Relaxed structures: Ir2PdSn4

Films of Ir2PdSn4 with (10-11) faces were cut to different thicknesses. Each has the bulk's composition, and bare surfaces. Indices refer to the conventional cell of the ordered crystal (R-3m). The in-plane lattice was held at the bulk's, and all atoms relaxed.

Ir2PdSn4 (R-3m), relaxed in PBEsol:
{"group": "R-3m", "cell": {"a": 4.188, "c": 28.085}, "sites": [["Ir", "6c", 0, 0, 0.0976], ["Pd", "3a", 0, 0, 0], ["Sn", "6c", 0, 0, 0.1986], ["Sn", "6c", 0, 0, 0.3821]]}

The (10-11) surface of Ir2PdSn4 (R-3m), 3.6 Å film, relaxed in r2SCAN:
7
Lattice="9.7245 0.0037 0 -0.9106 4.105 0 0 0 15.7491" pbc="T T F"
Sn 5.102 3.285 6.76
Sn 1.979 0.439 7.395
Ir 6.864 1.523 7.763
Pd 0.001 2.154 7.875
Ir 2.862 2.788 7.987
Sn 7.747 3.872 8.354
Sn 4.624 1.026 8.989

The (10-11) surface of Ir2PdSn4 (R-3m), 3.6 Å film, relaxed in PBEsol:
7
Lattice="9.6689 0 0 -0.907 4.0885 0 0 0 15.7491" pbc="T T F"
Sn 5.051 3.265 6.751
Sn 1.964 0.436 7.42
Ir 6.83 1.515 7.72
Pd 0 2.145 7.875
Ir 2.838 2.775 8.029
Sn 7.705 3.854 8.329
Sn 4.618 1.024 8.998

The (10-11) surface of Ir2PdSn4 (R-3m), 7.2 Å film, relaxed in r2SCAN:
14
Lattice="9.7245 0.0037 0 -0.9106 4.105 0 0 0 19.3461" pbc="T T F"
Sn 5.204 3.308 6.888
Sn 1.598 0.355 7.058
Ir 2.612 2.733 7.597
Ir 6.884 1.527 8.159
Pd -0.091 2.133 8.192
Sn 4.305 0.955 8.601
Sn 7.783 3.88 9.139
Sn 1.944 2.585 10.207
Sn 6.332 1.405 10.745
Pd 1.004 0.223 11.154
Ir 3.754 0.833 11.187
Ir 7.115 3.732 11.749
Sn 9.039 2.005 12.288
Sn 4.523 3.157 12.458

The (10-11) surface of Ir2PdSn4 (R-3m), 7.2 Å film, relaxed in PBEsol:
14
Lattice="9.6689 0 0 -0.907 4.0885 0 0 0 19.3461" pbc="T T F"
Sn 5.189 3.296 6.899
Sn 1.566 0.347 7.096
Ir 2.6 2.722 7.593
Ir 6.856 1.521 8.159
Pd -0.084 2.126 8.24
Sn 4.282 0.95 8.602
Sn 7.735 3.861 9.149
Sn 1.934 2.574 10.198
Sn 6.294 1.396 10.744
Pd 0.99 0.22 11.106
Ir 3.72 0.825 11.187
Ir 7.069 3.713 11.753
Sn 9.009 1.999 12.25
Sn 4.48 3.139 12.447

The (10-11) surface of Ir2PdSn4 (R-3m), 10.8 Å film, relaxed in r2SCAN:
21
Lattice="9.7245 0.0037 0 -0.9106 4.105 0 0 0 22.9432" pbc="T T F"
Sn 1.654 0.367 6.934
Sn 5.275 3.324 6.919
Ir 2.635 2.738 7.565
Pd -0.098 2.132 8.009
Ir 6.92 1.535 8.194
Sn 4.314 0.957 8.591
Sn 7.902 3.906 9.185
Sn 1.697 2.53 10.122
Sn 6.328 1.404 10.739
Ir 3.619 0.803 11.155
Pd 0.912 0.202 11.472
Ir 7.02 3.711 11.789
Sn 4.311 3.11 12.204
Sn 8.941 1.983 12.822
Sn 2.737 0.607 13.758
Sn 6.324 3.556 14.353
Ir 3.718 2.978 14.749
Pd 1.012 2.378 14.934
Ir 8.003 1.775 15.378
Sn 0.171 0.038 16.009
Sn 5.363 1.19 16.024

The (10-11) surface of Ir2PdSn4 (R-3m), 10.8 Å film, relaxed in PBEsol:
21
Lattice="9.6689 0 0 -0.907 4.0885 0 0 0 22.9432" pbc="T T F"
Sn 1.645 0.365 6.95
Sn 5.271 3.314 6.959
Ir 2.631 2.729 7.575
Pd -0.091 2.125 8.003
Ir 6.908 1.532 8.208
Sn 4.297 0.953 8.606
Sn 7.893 3.896 9.206
Sn 1.668 2.515 10.122
Sn 6.298 1.397 10.746
Ir 3.584 0.795 11.154
Pd 0.907 0.201 11.472
Ir 6.992 3.696 11.789
Sn 4.278 3.094 12.197
Sn 8.908 1.976 12.822
Sn 2.683 0.595 13.738
Sn 6.279 3.538 14.337
Ir 3.668 2.959 14.735
Pd 0.998 2.366 14.94
Ir 7.945 1.762 15.369
Sn 0.169 0.037 15.993
Sn 5.305 1.177 15.984
